Na2H2NI (Pm)

This crystal was derived from Na2H2PCl (Pm; itself made from NaOH by substitution) by replacing P by Sb, then replacing Cl by I, then replacing Sb by N.

How was it computed?
VASP relaxed the cell in PBE, with PBE PAW potentials (H, N, Na_pv, I), a 520 eV cutoff, Gaussian smearing of 0.1 eV.

Computing times, on virtual CPUs of a shared server
Method | k-points | One run
PBE (VASP) | 7×9×5 | 3.5 min on 1 CPU
One run is the wall time to compute the 6-atom cell from scratch, at fixed geometry with those k-points, plus any analysis of its bands, orbitals and charges, which differs between methods.

An atom moved by 1.1 Å as the cell relaxed, so its bonds may not be those that it was built with. The cell's proportions changed by 35% as it relaxed. A machine-learned potential finds that this structure, once disturbed, distorts and gains at least 407 meV per atom. The relaxed crystal lies within 0.1 Å of the higher symmetry Pmm2. In a test of crystals so near a higher symmetry, about one in twenty had stopped over 1 meV per atom short of its minimum. The density of states is a broadened average over interpolated bands, and can be 20% or more from the value at the Fermi level itself. The formation energy's elemental references include the I2 molecule.

What does the calculation predict?
Property | PBE
Formation energy (eV/atom) | −0.258
Volume per atom (Å³) | 17.63
Density of states at E_F (states/eV per atom) | 0.12

It has no band gap in PBE, and the states at the Fermi level are mainly I p and H s. Local-orbital PBEsol in the program SIESTA disagrees on the formation energy, giving −0.513 eV/atom. Local-orbital LDA in the program CP2K has no result, as its relaxation didn't settle in 14 steps. The machine-learned potential MACE-MPA-0 has no result, as it relaxes the crystal to another structure.

Where are the atoms?
The crystal is monoclinic, Pm (No. 6), with a = 4.441 Å, b = 3.320 Å, c = 7.174 Å, β = 90.2°. Its sites are H 1a (0.835, 0, 0.753), 1b (0.834, 1/2, 0.595); Na 1a (0.832, 0, 0.294), 1b (0.334, 1/2, 0.647); N 1a (0.834, 0, 0.609); I 1b (0.331, 1/2, 0.102).